Crystal record: K6NI3 (Fm-3m)

This crystal was built from Tl6NI3 (Fm-3m; itself made from Li6NBr3 by substitution) by replacing Tl by K.

VASP relaxed the cell in PBEsol, with PBE PAW potentials (N, K_sv, I), a 520 eV cutoff, Gaussian smearing of 0.02 eV. That geometry also served for the hybrid HSE06 (VASP). A copy was also relaxed with the machine-learned potential PET-MAD-S 1.6.

Computing times, on virtual CPUs of a shared server
Method | k-points | One run
PBEsol (VASP) | 4×4×4 | 2.9 min on 1 CPU
HSE06 (VASP) | 2×2×2 | 6.7 min on 2 CPUs
PET-MAD-S 1.6 | n/a | under 1 s on 1 CPU
One run is the wall time to compute the 10-atom cell from scratch, at fixed geometry with those k-points, plus any analysis of its bands, orbitals and charges, which differs between methods.

A machine-learned potential finds that this structure, once disturbed, distorts and gains at least 38 meV per atom. Spin-orbit coupling is left out of the properties listed below, though the crystal holds I. The formation energy's elemental references include the I2 molecule.

Property | PBEsol | HSE06 | PET-MAD-S 1.6
Band gap (eV) | 0.00 | 0.63 | n/a
Formation energy (eV/atom) | −0.768 | n/a | −0.928
Volume per atom (Å³) | 42.47 | n/a | 43.29

It has no band gap in PBEsol.

At 0 K, PET-MAD-S 1.6 finds it unstable, with imaginary vibration at the zone centre (down to 54i cm⁻¹).

{"space_group": "Fm-3m (No. 225)", "abc_angstrom": [11.932, 11.932, 11.932], "angles": [90, 90, 90], "sites": [["N", "4b", 0, 0, 0.5], ["I", "8c", 0.25, 0.25, 0.25], ["I", "4a", 0, 0, 0], ["K", "24e", 0, 0, 0.2804]]}

K has 5 I at 3.35 to 4.23 and 1 N at 2.62 Å.